Relaxed structures: BaTiO3

A uniaxial stress strained BaTiO3 along [100]. Positive strain is tensile. The atoms and the rest of the lattice relaxed, so that the only stress is the imposed one.

BaTiO3 (Amm2), relaxed in PBE (VASP):
{"group": "Amm2", "cell": {"a": 3.98, "b": 5.773, "c": 5.818}, "sites": [["Ba", "2a", 0, 0, 0.0075], ["O", "2a", 0, 0, 0.4847], ["O", "4e", 0.5, 0.2424, 0.7323], ["Ti", "2b", 0.5, 0, 0.523]]}

BaTiO3 (Amm2), +1.5% uniaxial strain along [100], relaxed in PBE (VASP):
{"group": "Amm2", "cell": {"a": 4.039, "b": 5.739, "c": 5.776}, "sites": [["Ba", "2a", 0, 0, 0.0062], ["O", "2a", 0, 0, 0.4874], ["O", "4e", 0.5, 0.2439, 0.7326], ["Ti", "2b", 0.5, 0, 0.521]]}

BaTiO3 (Amm2), +3% uniaxial strain along [100], relaxed in PBE (VASP):
{"group": "Amm2", "cell": {"a": 4.099, "b": 5.709, "c": 5.741}, "sites": [["Ba", "2a", 0, 0, 0.0054], ["O", "2a", 0, 0, 0.4895], ["O", "4e", 0.5, 0.2451, 0.7328], ["Ti", "2b", 0.5, 0, 0.5194]]}

BaTiO3 (Amm2), +4.5% uniaxial strain along [100], relaxed in PBE (VASP):
{"group": "Amm2", "cell": {"a": 4.159, "b": 5.682, "c": 5.71}, "sites": [["Ba", "2a", 0, 0, 0.0048], ["O", "2a", 0, 0, 0.491], ["O", "4e", 0.5, 0.2461, 0.733], ["Ti", "2b", 0.5, 0, 0.5181]]}

BaTiO3 (Amm2), +4.5% uniaxial strain along [100], other dimensions held, relaxed in PBE (VASP):
{"group": "Amm2", "cell": {"a": 4.159, "b": 5.773, "c": 5.818}, "sites": [["Ba", "2a", 0, 0, 0.0088], ["O", "2a", 0, 0, 0.4885], ["O", "4e", 0.5, 0.243, 0.7295], ["Ti", "2b", 0.5, 0, 0.5237]]}
